Relaxed structures: SiGeN2F2

Hydrostatic pressure was applied to SiGeN2F2. The atoms and the lattice relaxed at each pressure.

SiGeN2F2 (Cmmm), at 1.5 GPa, relaxed in PBE+D3(BJ) (VASP) (doubtful):
{"group": "Cmmm", "cell": {"a": 5.836, "b": 7.279, "c": 2.836}, "sites": [["F", "4i", 0, 0.3007, 0], ["Ge", "2c", 0, 0.5, 0.5], ["N", "4h", 0.1934, 0, 0.5], ["Si", "2a", 0, 0, 0]]}

SiGeN2F2 (Cmmm), at 3 GPa, relaxed in PBE+D3(BJ) (VASP) (doubtful):
{"group": "Cmmm", "cell": {"a": 5.82, "b": 7.195, "c": 2.836}, "sites": [["F", "4i", 0, 0.298, 0], ["Ge", "2c", 0, 0.5, 0.5], ["N", "4h", 0.1937, 0, 0.5], ["Si", "2a", 0, 0, 0]]}

SiGeN2F2 (Cmmm), at 4.5 GPa, relaxed in PBE+D3(BJ) (VASP) (doubtful):
{"group": "Cmmm", "cell": {"a": 5.806, "b": 7.13, "c": 2.835}, "sites": [["F", "4i", 0, 0.2959, 0], ["Ge", "2c", 0, 0.5, 0.5], ["N", "4h", 0.1939, 0, 0.5], ["Si", "2a", 0, 0, 0]]}

SiGeN2F2 (Cmmm), at 6 GPa, relaxed in PBE+D3(BJ) (VASP) (doubtful):
{"group": "Cmmm", "cell": {"a": 5.793, "b": 7.076, "c": 2.834}, "sites": [["F", "4i", 0, 0.2942, 0], ["Ge", "2c", 0, 0.5, 0.5], ["N", "4h", 0.1941, 0, 0.5], ["Si", "2a", 0, 0, 0]]}
